Crystal record: Ga7N3Sb4 (R3)

Ga7N3Sb4 was derived from Ga7N3As4 (R3; itself made from GaAs by substitution) by replacing As by Sb.

VASP relaxed the cell in HSE06, with PBE PAW potentials (N, Ga_d, Sb_GW), a 520 eV cutoff, Gaussian smearing of 0.1 eV, 25% exact exchange screened at 0.2 1/Å, and energies, forces and stresses corrected to twice the k-points along each axis by r2SCAN's change. A copy was also relaxed with r2SCAN (VASP) and the machine-learned potential PET-OMAD-S.

Computing times, on virtual CPUs of a shared Intel Xeon server
Method | k-points | One run
HSE06 (VASP) | 2×2×2 | 6 min on 12 CPUs
r2SCAN (VASP) | 6×6×6 | 3.7 min on 8 CPUs
rMS-RPBEl (VASP) | 6×6×6 | 6.8 min on 4 CPUs
PET-OMAD-S | n/a | under 1 s on 1 CPU
One run is the wall time to compute the 14-atom cell from scratch, at fixed geometry with those k-points, plus any analysis of its bands, orbitals and charges, which differs between methods. Semilocal runs correct the energies, forces and stresses of HSE06 (VASP) for a coarse k-mesh, and a single run's time leaves them out.

Spin-orbit coupling is left out of the properties listed below, though the crystal holds Sb. The HSE06 k-mesh is coarse, which can put its gap about 0.1 eV off.

The crystal is trigonal (R3). Its primitive cell in POSCAR format:
Ga7N3Sb4
1.0
5.0148 2.8953 3.132
-5.0148 2.8953 3.132
0 -5.7906 3.132
N Ga Sb
3 7 4
Direct
0.3891 0.5511 0.803
0.803 0.3891 0.5511
0.5511 0.803 0.3891
0.024 0.024 0.024
0.6546 0.4299 0.7961
0.4299 0.7961 0.6546
0.1129 0.3677 0.6192
0.7961 0.6546 0.4299
0.6192 0.1129 0.3677
0.3677 0.6192 0.1129
0.2958 0.2958 0.2958
0.9623 0.65 0.0943
0.65 0.0943 0.9623
0.0943 0.9623 0.65

At 0 K, PET-OMAD-S finds no imaginary vibration at the zone centre.

Property | HSE06 | r2SCAN | PET-OMAD-S
Band gap (eV) | 0.58 | 0.18 | n/a
Formation energy (eV/atom) | −0.043 | −0.073 | −0.040
Volume per atom (Å³) | 19.49 | 19.64 | 19.26
Bulk modulus (GPa) | n/a | n/a | 83

In HSE06 the conduction edge is mainly Ga s and Sb s.